Relaxed structures: TiNb3Al2C2

In TiNb3Al2C2, one C atom in 8 (next to 6 Nb) was replaced by B, N or P. All runs used one cell of 32 atoms, in which the atoms and the lattice relaxed.

TiNb3Al2C2 (P3m1), relaxed in r2SCAN (VASP):
{"group": "P3m1", "cell": {"a": 3.085, "c": 13.927}, "sites": [["Al", "1a", 0, 0, 0.7492], ["Al", "1c", "2/3", "1/3", 0.2523], ["C", "1b", "1/3", "2/3", 0.0007], ["C", "1b", "1/3", "2/3", 0.4954], ["Nb", "1a", 0, 0, 0.0906], ["Nb", "1c", "2/3", "1/3", 0.5875], ["Nb", "1c", "2/3", "1/3", 0.9104], ["Ti", "1a", 0, 0, 0.4138]]}

TiNb3Al2C2 (P3m1), relaxed in LDA (VASP):
{"group": "P3m1", "cell": {"a": 3.055, "c": 13.739}, "sites": [["Al", "1a", 0, 0, 0.7491], ["Al", "1c", "2/3", "1/3", 0.2529], ["C", "1b", "1/3", "2/3", 0.0009], ["C", "1b", "1/3", "2/3", 0.495], ["Nb", "1a", 0, 0, 0.0908], ["Nb", "1c", "2/3", "1/3", 0.5869], ["Nb", "1c", "2/3", "1/3", 0.9107], ["Ti", "1a", 0, 0, 0.4139]]}

B substituting for C (next to 6 Nb) in TiNb3Al2C2 (P3m1), 1 in 8, relaxed in r2SCAN (VASP):
{"group": "P3m1", "cell": {"a": 6.187, "c": 13.925}, "sites": [["Al", "1b", "1/3", "2/3", 0.7484], ["Al", "1c", "2/3", "1/3", 0.2532], ["Al", "3d", 0.1674, 0.3348, 0.2524], ["Al", "3d", 0.3346, 0.1673, 0.749], ["B", "1a", 0, 0, 0.0008], ["C", "1a", 0, 0, 0.4953], ["C", "3d", 0, 0.5, 0.0007], ["C", "3d", 0.5, 0.0001, 0.4953], ["Nb", "1b", "1/3", "2/3", 0.0904], ["Nb", "1c", "2/3", "1/3", 0.587], ["Nb", "1c", "2/3", "1/3", 0.9108], ["Nb", "3d", 0.1666, 0.3332, 0.5873], ["Nb", "3d", 0.1682, 0.3365, 0.9093], ["Nb", "3d", 0.3366, 0.1683, 0.092], ["Ti", "1b", "1/3", "2/3", 0.4143], ["Ti", "3d", 0.3333, 0.1667, 0.414]]}

B substituting for C (next to 6 Nb) in TiNb3Al2C2 (P3m1), 1 in 8, relaxed in LDA (VASP):
{"group": "P3m1", "cell": {"a": 6.126, "c": 13.746}, "sites": [["Al", "1b", "1/3", "2/3", 0.748], ["Al", "1c", "2/3", "1/3", 0.2541], ["Al", "3d", 0.1673, 0.3345, 0.2531], ["Al", "3d", 0.3344, 0.1672, 0.7488], ["B", "1a", 0, 0, 0.0009], ["C", "1a", 0, 0, 0.495], ["C", "3d", 0, 0.5, 0.0009], ["C", "3d", 0.5, 0, 0.495], ["Nb", "1b", "1/3", "2/3", 0.0904], ["Nb", "1c", "2/3", "1/3", 0.5864], ["Nb", "1c", "2/3", "1/3", 0.911], ["Nb", "3d", 0.1666, 0.3332, 0.5866], ["Nb", "3d", 0.1685, 0.337, 0.9094], ["Nb", "3d", 0.3371, 0.1686, 0.0921], ["Ti", "1b", "1/3", "2/3", 0.4144], ["Ti", "3d", 0.3333, 0.1666, 0.4141]]}

N substituting for C (next to 6 Nb) in TiNb3Al2C2 (P3m1), 1 in 8, relaxed in r2SCAN (VASP):
{"group": "P3m1", "cell": {"a": 6.158, "c": 13.926}, "sites": [["Al", "1b", "1/3", "2/3", 0.7497], ["Al", "1c", "2/3", "1/3", 0.2518], ["Al", "3d", 0.1664, 0.3327, 0.2523], ["Al", "3d", 0.3327, 0.1664, 0.7493], ["C", "1a", 0, 0, 0.4955], ["C", "3d", 0.5, 0, 0.4954], ["C", "3d", 0.5, 0, 0.0007], ["N", "1a", 0, 0, 0.0007], ["Nb", "1b", "1/3", "2/3", 0.0905], ["Nb", "1c", "2/3", "1/3", 0.5879], ["Nb", "1c", "2/3", "1/3", 0.9105], ["Nb", "3d", 0.1667, 0.3334, 0.9108], ["Nb", "3d", 0.1667, 0.3335, 0.5877], ["Nb", "3d", 0.3332, 0.1666, 0.0902], ["Ti", "1b", "1/3", "2/3", 0.4134], ["Ti", "3d", 0.3334, 0.1667, 0.4137]]}

N substituting for C (next to 6 Nb) in TiNb3Al2C2 (P3m1), 1 in 8, relaxed in LDA (VASP):
{"group": "P3m1", "cell": {"a": 6.102, "c": 13.734}, "sites": [["Al", "1b", "1/3", "2/3", 0.7497], ["Al", "1c", "2/3", "1/3", 0.2522], ["Al", "3d", 0.1663, 0.3326, 0.2529], ["Al", "3d", 0.3328, 0.1664, 0.7492], ["C", "1a", 0, 0, 0.495], ["C", "3d", 0, 0.5, 0.495], ["C", "3d", 0.5, 0, 0.0008], ["N", "1a", 0, 0, 0.0008], ["Nb", "1b", "1/3", "2/3", 0.0906], ["Nb", "1c", "2/3", "1/3", 0.5872], ["Nb", "1c", "2/3", "1/3", 0.9107], ["Nb", "3d", 0.1664, 0.3328, 0.9113], ["Nb", "3d", 0.1667, 0.3335, 0.5871], ["Nb", "3d", 0.3326, 0.1663, 0.09], ["Ti", "1b", "1/3", "2/3", 0.4136], ["Ti", "3d", 0.3334, 0.1667, 0.4138]]}

P substituting for C (next to 6 Nb) in TiNb3Al2C2 (P3m1), 1 in 8, relaxed in r2SCAN (VASP):
{"group": "P3m1", "cell": {"a": 6.244, "c": 13.946}, "sites": [["Al", "1b", "1/3", "2/3", 0.7444], ["Al", "1c", "2/3", "1/3", 0.2574], ["Al", "3d", 0.1696, 0.3391, 0.2537], ["Al", "3d", 0.3394, 0.1697, 0.7476], ["C", "1a", 0, 0, 0.4956], ["C", "3d", 0.0002, 0.5001, 0.4958], ["C", "3d", 0.0002, 0.5001, 0.0004], ["Nb", "1b", "1/3", "2/3", 0.0887], ["Nb", "1c", "2/3", "1/3", 0.5861], ["Nb", "1c", "2/3", "1/3", 0.912], ["Nb", "3d", 0.1662, 0.3324, 0.587], ["Nb", "3d", 0.1751, 0.3503, 0.9046], ["Nb", "3d", 0.3509, 0.1755, 0.096], ["P", "1a", 0, 0, 0.0007], ["Ti", "1b", "1/3", "2/3", 0.4155], ["Ti", "3d", 0.3327, 0.1664, 0.4147]]}

P substituting for C (next to 6 Nb) in TiNb3Al2C2 (P3m1), 1 in 8, relaxed in LDA (VASP):
{"group": "P3m1", "cell": {"a": 6.185, "c": 13.759}, "sites": [["Al", "1b", "1/3", "2/3", 0.7439], ["Al", "1c", "2/3", "1/3", 0.2584], ["Al", "3d", 0.1693, 0.3386, 0.2543], ["Al", "3d", 0.3387, 0.1693, 0.7475], ["C", "1a", 0, 0, 0.4952], ["C", "3d", 0.0001, 0.5001, 0.0005], ["C", "3d", 0.0002, 0.5001, 0.4954], ["Nb", "1b", "1/3", "2/3", 0.0888], ["Nb", "1c", "2/3", "1/3", 0.5855], ["Nb", "1c", "2/3", "1/3", 0.9122], ["Nb", "3d", 0.1662, 0.3325, 0.5862], ["Nb", "3d", 0.1755, 0.351, 0.9048], ["Nb", "3d", 0.3517, 0.1758, 0.0962], ["P", "1a", 0, 0, 0.0008], ["Ti", "1b", "1/3", "2/3", 0.4156], ["Ti", "3d", 0.3327, 0.1664, 0.4149]]}
